Relaxed structures: CoCrSi2

Shear strain was applied to CoCrSi2 between [001] and [010]. The strain is the decrease of the right angle between them, in hundredths of a radian. Only the atoms relaxed in the strained cells.

CoCrSi2 (P21), +2.25% shear strain between [001] and [010], spin-polarized, relaxed in PBE:
8
Lattice="4.5642 0.0513 0 -0.0501 -4.4503 0 -0.0182 -0.0002 -4.5599" pbc="T T T"
Cr 3.95 -2.801 -4.105
Si 2.906 -0.656 -4.14
Co 1.592 -3.828 -2.769
Si 0.7 -1.521 -2.672
Si 3.776 -3.71 -1.9
Co 2.883 -1.573 -1.775
Cr 0.565 -0.599 -0.458
Si 1.612 -2.909 -0.422

CoCrSi2 (P21), +4.5% shear strain between [001] and [010], spin-polarized, relaxed in PBE:
8
Lattice="4.5642 0.1027 0 -0.1001 -4.4503 0 -0.0182 -0.0004 -4.5599" pbc="T T T"
Cr 3.919 -2.766 -4.108
Si 2.906 -0.618 -4.137
Co 1.542 -3.816 -2.761
Si 0.679 -1.515 -2.677
Si 3.727 -3.668 -1.907
Co 2.864 -1.532 -1.767
Cr 0.563 -0.583 -0.457
Si 1.583 -2.894 -0.425

CoCrSi2 (P21), +6.75% shear strain between [001] and [010], spin-polarized, relaxed in PBE:
8
Lattice="4.5642 0.154 0 -0.1502 -4.4503 0 -0.0182 -0.0006 -4.5599" pbc="T T T"
Cr 3.887 -2.729 -4.112
Si 2.909 -0.577 -4.134
Co 1.489 -3.807 -2.753
Si 0.659 -1.51 -2.682
Si 3.677 -3.627 -1.914
Co 2.847 -1.491 -1.759
Cr 0.563 -0.568 -0.456
Si 1.552 -2.879 -0.43
